PdNi3 (P4/mmm)

The starting structure is that of Ni (Fm-3m), with 1/4 of the Ni replaced by Pd in one ordered arrangement.

How was it computed?
We optimised the atoms and lattice with plane-wave PBEsol in Quantum ESPRESSO, keeping the symmetry. For comparison we relaxed it with the machine-learned potential PET-OMat-S.

Computing times, on virtual CPUs of a shared server
Method | k-points | One run
PBEsol (Quantum ESPRESSO) | 14×14×5 | 83 s on 6 CPUs
SCAN (VASP) | 14×14×5 | not given
PET-OMat-S | n/a | under 1 s on 1 CPU
One run is the wall time to compute the 4-atom cell from scratch, at fixed geometry with those k-points, plus any analysis of its bands, orbitals and charges, which differs between methods.

The plasma energy is the unscreened one, from the bands' slopes on the Fermi surface, which was sampled on a fine grid of its own, and not on the k-mesh. It is not the plasmon's energy, which is shifted by transitions between bands. Among metals that have been measured, Drude fits to optical data mostly come within 10% of such values for simple and noble metals. They are up to about 40% lower for transition metals and their compounds, and lower still for strongly correlated ones. The mean over directions is a root mean square. Bulk PdNi3 was computed with parallel spins. At its relaxed geometry under PBEsol, the lower of two antiparallel starts ends within 15 meV per magnetic atom, so the true order is left open.

Where are the atoms?
{"space_group": "P4/mmm (No. 123)", "abc_angstrom": [2.576, 2.576, 6.949], "angles": [90, 90, 90], "sites": [["Ni", "2g", 0, 0, 0.2696], ["Ni", "1d", 0.5, 0.5, 0.5], ["Pd", "1c", 0.5, 0.5, 0]]}

What does the calculation predict?
Property | Method and value
Formation energy (eV/atom) | PBEsol gives 0.041, PET-OMat-S gives 0.031
Spin moment per atom (μB) | PBEsol gives 0.55
Volume per atom (Å³) | PBEsol gives 11.53, PET-OMat-S gives 11.99
Drude plasma energy (mean over directions), in eV | PBEsol gives 6.33

It has no band gap in PBEsol, and the states at the Fermi level are mainly Ni d.

What has been measured?
The measured saturation moment per atom is 0.59 μB (quoted by Singh, 2002; on samples of about this composition whose sites are disordered; it includes the orbital moment), while PBEsol gives 0.55 μB.

What is known of its stability?
At 0 K, PET-OMat-S finds no imaginary vibration in a supercell of 64 atoms. In PBEsol it is unstable against its elements.